Relaxed structures: TaTi2C2Si

One point defect at a time was put into TaTi2C2Si: Ti-on-Si antisite; C interstitial; N interstitial. The perfect cell has 48 atoms. Its lattice was held, and the atoms relaxed.

TaTi2C2Si (P-3m1), relaxed in r2SCAN:
{"group": "P-3m1", "cell": {"a": 3.082, "c": 17.812}, "sites": [["C", "2d", "1/3", "2/3", 0.5712], ["C", "2d", "1/3", "2/3", 0.9284], ["Si", "2c", 0, 0, 0.2462], ["Ta", "2d", "1/3", "2/3", 0.3602], ["Ti", "1a", 0, 0, 0], ["Ti", "1b", 0, 0, 0.5], ["Ti", "2d", "1/3", "2/3", 0.1341]]}

TaTi2C2Si (P-3m1), relaxed in PBEsol:
{"group": "P-3m1", "cell": {"a": 3.059, "c": 17.735}, "sites": [["C", "2d", "1/3", "2/3", 0.5707], ["C", "2d", "1/3", "2/3", 0.9288], ["Si", "2c", 0, 0, 0.2456], ["Ta", "2d", "1/3", "2/3", 0.3604], ["Ti", "1a", 0, 0, 0], ["Ti", "1b", 0, 0, 0.5], ["Ti", "2d", "1/3", "2/3", 0.1336]]}

A neutral Ti-on-Si antisite in TaTi2C2Si (P-3m1), 48-atom cell, relaxed in r2SCAN:
{"group": "P3m1", "cell": {"a": 6.164, "c": 17.812}, "sites": [["C", "1b", "1/3", "2/3", 0.567], ["C", "1b", "1/3", "2/3", 0.9332], ["C", "1c", "2/3", "1/3", 0.0741], ["C", "1c", "2/3", "1/3", 0.4266], ["C", "3d", 0.1665, 0.333, 0.0738], ["C", "3d", 0.1667, 0.3334, 0.4267], ["C", "3d", 0.3358, 0.1679, 0.9312], ["C", "3d", 0.3375, 0.1687, 0.5683], ["Si", "1a", 0, 0, 0.246], ["Si", "3d", 0.0182, 0.5091, 0.7536], ["Si", "3d", 0.5003, 0.0005, 0.2459], ["Ta", "1b", "1/3", "2/3", 0.3585], ["Ta", "1c", "2/3", "1/3", 0.6399], ["Ta", "3d", 0.1671, 0.3342, 0.635], ["Ta", "3d", 0.3331, 0.1666, 0.3584], ["Ti", "1a", 0, 0, 0.0032], ["Ti", "1a", 0, 0, 0.4972], ["Ti", "1a", 0, 0, 0.752], ["Ti", "1b", "1/3", "2/3", 0.1359], ["Ti", "1c", "2/3", "1/3", 0.8659], ["Ti", "3d", 0.1684, 0.3368, 0.8713], ["Ti", "3d", 0.3331, 0.1666, 0.136], ["Ti", "3d", 0.5008, 0.0016, 0.497], ["Ti", "3d", 0.501, 0.0019, 0.0031]]}

A neutral Ti-on-Si antisite in TaTi2C2Si (P-3m1), 48-atom cell, relaxed in PBEsol:
{"group": "P3m1", "cell": {"a": 6.119, "c": 17.735}, "sites": [["C", "1b", "1/3", "2/3", 0.5672], ["C", "1b", "1/3", "2/3", 0.9331], ["C", "1c", "2/3", "1/3", 0.0733], ["C", "1c", "2/3", "1/3", 0.4275], ["C", "3d", 0.1666, 0.3331, 0.0729], ["C", "3d", 0.1667, 0.3335, 0.4276], ["C", "3d", 0.3355, 0.1677, 0.931], ["C", "3d", 0.3372, 0.1686, 0.5684], ["Si", "1a", 0, 0, 0.2455], ["Si", "3d", 0.016, 0.508, 0.7542], ["Si", "3d", 0.5003, 0.0006, 0.2453], ["Ta", "1b", "1/3", "2/3", 0.3591], ["Ta", "1c", "2/3", "1/3", 0.6398], ["Ta", "3d", 0.1672, 0.3344, 0.6356], ["Ta", "3d", 0.3331, 0.1666, 0.359], ["Ti", "1a", 0, 0, 0.0025], ["Ti", "1a", 0, 0, 0.4979], ["Ti", "1a", 0, 0, 0.7527], ["Ti", "1b", "1/3", "2/3", 0.1351], ["Ti", "1c", "2/3", "1/3", 0.8662], ["Ti", "3d", 0.1687, 0.3374, 0.8709], ["Ti", "3d", 0.333, 0.1665, 0.1351], ["Ti", "3d", 0.5007, 0.0015, 0.4974], ["Ti", "3d", 0.5009, 0.0017, 0.0026]]}

A neutral C interstitial in TaTi2C2Si (P-3m1), 48-atom cell, relaxed in r2SCAN:
{"group": "P3m1", "cell": {"a": 6.164, "c": 17.812}, "sites": [["C", "1a", 0, 0, 0.5692], ["C", "1a", 0, 0, 0.9306], ["C", "1b", "1/3", "2/3", 0.0726], ["C", "1b", "1/3", "2/3", 0.4277], ["C", "1b", "1/3", "2/3", 0.7548], ["C", "3d", 0.3331, 0.1665, 0.4276], ["C", "3d", 0.3331, 0.1665, 0.0728], ["C", "3d", 0.5006, 0.0012, 0.5693], ["C", "3d", 0.5011, 0.0023, 0.9297], ["Si", "1c", "2/3", "1/3", 0.2463], ["Si", "1c", "2/3", "1/3", 0.7533], ["Si", "3d", 0.1593, 0.3187, 0.7539], ["Si", "3d", 0.1668, 0.3336, 0.2462], ["Ta", "1a", 0, 0, 0.3589], ["Ta", "1b", "1/3", "2/3", 0.6365], ["Ta", "3d", 0.3334, 0.1667, 0.6383], ["Ta", "3d", 0.5, 0, 0.3592], ["Ti", "1a", 0, 0, 0.135], ["Ti", "1b", "1/3", "2/3", 0.8686], ["Ti", "1c", "2/3", "1/3", 0.0014], ["Ti", "1c", "2/3", "1/3", 0.4996], ["Ti", "3d", 0.1659, 0.3319, 0.4985], ["Ti", "3d", 0.1665, 0.3329, 0.0016], ["Ti", "3d", 0.3324, 0.1662, 0.868], ["Ti", "3d", 0.5, 0.0001, 0.1349]]}

A neutral C interstitial in TaTi2C2Si (P-3m1), 48-atom cell, relaxed in PBEsol:
{"group": "P3m1", "cell": {"a": 6.119, "c": 17.735}, "sites": [["C", "1a", 0, 0, 0.5688], ["C", "1a", 0, 0, 0.931], ["C", "1b", "1/3", "2/3", 0.0721], ["C", "1b", "1/3", "2/3", 0.4282], ["C", "1b", "1/3", "2/3", 0.7549], ["C", "3d", 0.3331, 0.1666, 0.0724], ["C", "3d", 0.3331, 0.1666, 0.4281], ["C", "3d", 0.5007, 0.0013, 0.5689], ["C", "3d", 0.5011, 0.0022, 0.9302], ["Si", "1c", "2/3", "1/3", 0.2457], ["Si", "1c", "2/3", "1/3", 0.7539], ["Si", "3d", 0.1581, 0.3162, 0.7545], ["Si", "3d", 0.1667, 0.3333, 0.2456], ["Ta", "1a", 0, 0, 0.3593], ["Ta", "1b", "1/3", "2/3", 0.6364], ["Ta", "3d", 0.3336, 0.1668, 0.6379], ["Ta", "3d", 0.5, 0, 0.3594], ["Ti", "1a", 0, 0, 0.1344], ["Ti", "1b", "1/3", "2/3", 0.8686], ["Ti", "1c", "2/3", "1/3", 0.0015], ["Ti", "1c", "2/3", "1/3", 0.4993], ["Ti", "3d", 0.166, 0.332, 0.4985], ["Ti", "3d", 0.1665, 0.3331, 0.0016], ["Ti", "3d", 0.3328, 0.1664, 0.8686], ["Ti", "3d", 0.5, 0.0001, 0.1344]]}

A neutral N interstitial in TaTi2C2Si (P-3m1), 48-atom cell, relaxed in r2SCAN:
{"group": "P3m1", "cell": {"a": 6.164, "c": 17.812}, "sites": [["C", "1a", 0, 0, 0.5697], ["C", "1a", 0, 0, 0.9303], ["C", "1b", "1/3", "2/3", 0.0727], ["C", "1b", "1/3", "2/3", 0.4278], ["C", "3d", 0.3329, 0.1665, 0.0726], ["C", "3d", 0.3333, 0.1666, 0.4277], ["C", "3d", 0.5, 0, 0.5693], ["C", "3d", 0.5003, 0.0007, 0.9298], ["N", "1b", "1/3", "2/3", 0.754], ["Si", "1c", "2/3", "1/3", 0.246], ["Si", "1c", "2/3", "1/3", 0.7539], ["Si", "3d", 0.161, 0.322, 0.7541], ["Si", "3d", 0.167, 0.334, 0.2461], ["Ta", "1a", 0, 0, 0.3587], ["Ta", "1b", "1/3", "2/3", 0.6353], ["Ta", "3d", 0.0001, 0.5001, 0.3594], ["Ta", "3d", 0.3327, 0.1664, 0.6392], ["Ti", "1a", 0, 0, 0.1349], ["Ti", "1b", "1/3", "2/3", 0.8696], ["Ti", "1c", "2/3", "1/3", 0.0009], ["Ti", "1c", "2/3", "1/3", 0.4997], ["Ti", "3d", 0.1657, 0.3315, 0.4985], ["Ti", "3d", 0.1663, 0.3325, 0.0015], ["Ti", "3d", 0.3321, 0.1661, 0.8674], ["Ti", "3d", 0.5002, 0.0003, 0.1347]]}

A neutral N interstitial in TaTi2C2Si (P-3m1), 48-atom cell, relaxed in PBEsol:
{"group": "P3m1", "cell": {"a": 6.119, "c": 17.735}, "sites": [["C", "1a", 0, 0, 0.5692], ["C", "1a", 0, 0, 0.9306], ["C", "1b", "1/3", "2/3", 0.0723], ["C", "1b", "1/3", "2/3", 0.4283], ["C", "3d", 0.333, 0.1665, 0.0722], ["C", "3d", 0.3333, 0.1667, 0.4283], ["C", "3d", 0.5001, 0.0002, 0.5689], ["C", "3d", 0.5004, 0.0007, 0.9303], ["N", "1b", "1/3", "2/3", 0.7542], ["Si", "1c", "2/3", "1/3", 0.2455], ["Si", "1c", "2/3", "1/3", 0.7544], ["Si", "3d", 0.1597, 0.3194, 0.7547], ["Si", "3d", 0.1669, 0.3339, 0.2456], ["Ta", "1a", 0, 0, 0.3591], ["Ta", "1b", "1/3", "2/3", 0.6355], ["Ta", "3d", 0.0001, 0.5001, 0.3596], ["Ta", "3d", 0.3329, 0.1664, 0.6388], ["Ti", "1a", 0, 0, 0.1343], ["Ti", "1b", "1/3", "2/3", 0.8694], ["Ti", "1c", "2/3", "1/3", 0.001], ["Ti", "1c", "2/3", "1/3", 0.4995], ["Ti", "3d", 0.1658, 0.3317, 0.4985], ["Ti", "3d", 0.1664, 0.3327, 0.0014], ["Ti", "3d", 0.3325, 0.1663, 0.868], ["Ti", "3d", 0.5001, 0.0003, 0.1342]]}
